Monoclinic Hf3TeSSe4 from first principles

Hf3TeSSe4 was modelled from Pt3S2Se4 (C2/m; itself made from PtSe2 by substitution) by replacing 50% of the S by Te in an ordered pattern, then replacing Pt by Hf.

We optimised the atoms and lattice with plane-wave PBEsol in GPAW, keeping the symmetry. We then ran the hybrid HSE06 (VASP) and r2SCAN (VASP) on the result. For comparison we relaxed it with the machine-learned potential PET-OMat-S.

Computing times, on virtual CPUs of a shared server
Method | k-points | One run
PBEsol (GPAW) | 6×6×7 | 3.2 min on 6 CPUs
r2SCAN (VASP) | 6×6×7 | not given
HSE06 (VASP) | 3×3×4 | not given
PET-OMat-S | n/a | under 1 s on 1 CPU
One run is the wall time to compute the 9-atom cell from scratch, at fixed geometry with those k-points, plus any analysis of its bands, orbitals and charges, which differs between methods.

The cell's proportions changed by 33% as it relaxed. The HSE06 k-mesh misses a band edge, which was reached by a step of 0.48 eV along the PBEsol bands. Spin-orbit coupling is left out of the properties listed below, though the crystal holds Te. The formation energy's elemental references include the S8 molecule.

Band gap (eV): PBEsol gives 0.07, HSE06 gives 0.77, r2SCAN gives 0.44
Formation energy (eV/atom): PBEsol gives −1.282, PET-OMat-S gives −1.300
Volume per atom (Å³): PBEsol gives 25.29, PET-OMat-S gives 29.98
Harmonic-mean hole mass (m_e): r2SCAN gives 0.26

At 0 K, PET-OMat-S finds almost no stiffness against one strain.

The crystal is monoclinic (Cm). Its primitive cell in extended XYZ format, in Å:
9
Lattice="3.2186 -5.5784 -0.0398 3.2186 5.5784 -0.0398 -0.0535 0 6.3389" pbc="T T T"
Te 2.153 0 1.777
S 4.197 0 4.853
Se 4.229 3.737 4.668
Se 2.171 -3.706 1.503
Se 4.229 -3.737 4.668
Se 2.171 3.706 1.503
Hf 6.333 0 6.194
Hf 3.191 1.865 6.235
Hf 3.191 -1.865 6.235

Hf has 1 S at 2.52 to 2.53, 4 Se at 2.65 to 2.67 and 1 Te at 2.87 Å.